Crystal record: RuMoN2 (P4/mmm)

RuMoN2 was modelled from TiMoN2 (P4/mmm; itself made from TiN by substitution) by replacing Ti by Ru.

PBEsol: plane-wave DFT (VASP), gave the structure
MACE-MPA-0: machine-learned potential, relaxed for itself

Computing times, on virtual CPUs of a shared server
Method | k-points | One run
PBEsol (VASP) | 13×13×9 | not given
SCAN (GPAW) | 13×13×9 | 3.4 min on 6 CPUs
HSEsol (VASP) | 7×7×5 | not given
MACE-MPA-0 | n/a | under 1 s on 1 CPU
One run is the wall time to compute the 4-atom cell from scratch, at fixed geometry with those k-points, plus any analysis of its bands, orbitals and charges, which differs between methods.

A machine-learned potential finds that this structure, once disturbed, distorts and gains at least 228 meV per atom. The density of states is a broadened average over interpolated bands, and can be 20% or more from the value at the Fermi level itself. The Fermi velocity is from interpolated bands, which at times puts it 10 to 20% too low.

Property | Method and value
Formation energy (eV/atom) | PBEsol gives 0.205, MACE-MPA-0 gives 0.306
Volume per atom (Å³) | PBEsol gives 9.79, MACE-MPA-0 gives 10.03
Density of states at E_F (states/eV per atom) | PBEsol gives 0.86
Mean Fermi velocity (10⁵ m/s) | PBEsol gives 3.3

It has no band gap in PBEsol, and the states at the Fermi level are mainly Mo d and Ru d.

At 0 K, MACE-MPA-0 finds it unstable against strain. In PBEsol it is unstable against its elements.

data_RuMoN2
_symmetry_space_group_name_H-M 'P4/mmm'
_symmetry_Int_Tables_number 123
_cell_length_a 3.035
_cell_length_b 3.035
_cell_length_c 4.249
_cell_angle_alpha 90
_cell_angle_beta 90
_cell_angle_gamma 90
loop_
_atom_site_label
_atom_site_fract_x
_atom_site_fract_y
_atom_site_fract_z
N1 0 0 0.5
N2 0.5 0.5 0
Ru1 0 0 0
Mo1 0.5 0.5 0.5